Crystal record: Sc4Te3Se (Fm-3m)

Sc4Te3Se was derived from Sc4Te3Se (Cmmm) by rearranging the Se and Te atoms into a pattern of space group Immm.

Method
r2SCAN: meta-GGA DFT (VASP), gave the structure
PBEsol: plane-wave DFT (Quantum ESPRESSO), relaxed for itself

Computing times, on virtual CPUs of a shared Intel Xeon server
Method | k-points | One run
r2SCAN (VASP) | 5×5×5 | not given
PBEsol (Quantum ESPRESSO) | 5×5×5 | 5 min on 8 CPUs
MS-B86bl (VASP) | 5×5×5 | not given
One run is the wall time to compute the 16-atom cell from scratch, at fixed geometry with those k-points, plus any analysis of its bands, orbitals and charges, which differs between methods.

A machine-learned potential finds that this structure, once disturbed, distorts and gains at least 42 meV per atom. The density of states is a broadened average over interpolated bands, and can be 20% or more from the value at the Fermi level itself.

Properties
Formation energy (eV/atom): r2SCAN gives −1.364, PBEsol gives −1.248
Volume per atom (Å³): r2SCAN gives 24.48, PBEsol gives 23.36
Density of states within 0.4 eV of E_F (states/eV per atom): r2SCAN gives 0.73, PBEsol gives 0.73

It has no band gap in r2SCAN, and the states at the Fermi level are mainly Sc d.

Stability
The machine-learned potential PET-MAD-S 1.6 relaxes the crystal into a higher symmetry, or very nearly so. In r2SCAN another ordering, of space group Cmmm, lies 47 meV/atom lower.

Structure
data_Sc4Te3Se
_symmetry_space_group_name_H-M 'Fm-3m'
_symmetry_Int_Tables_number 225
_cell_length_a 11.614
_cell_length_b 11.614
_cell_length_c 11.614
_cell_angle_alpha 90
_cell_angle_beta 90
_cell_angle_gamma 90
loop_
_atom_site_label
_atom_site_fract_x
_atom_site_fract_y
_atom_site_fract_z
Sc1 0 0 0.2368
Sc2 0.25 0.25 0.25
Se1 0 0 0
Te1 0 0.25 0.25
Se2 0 0 0.5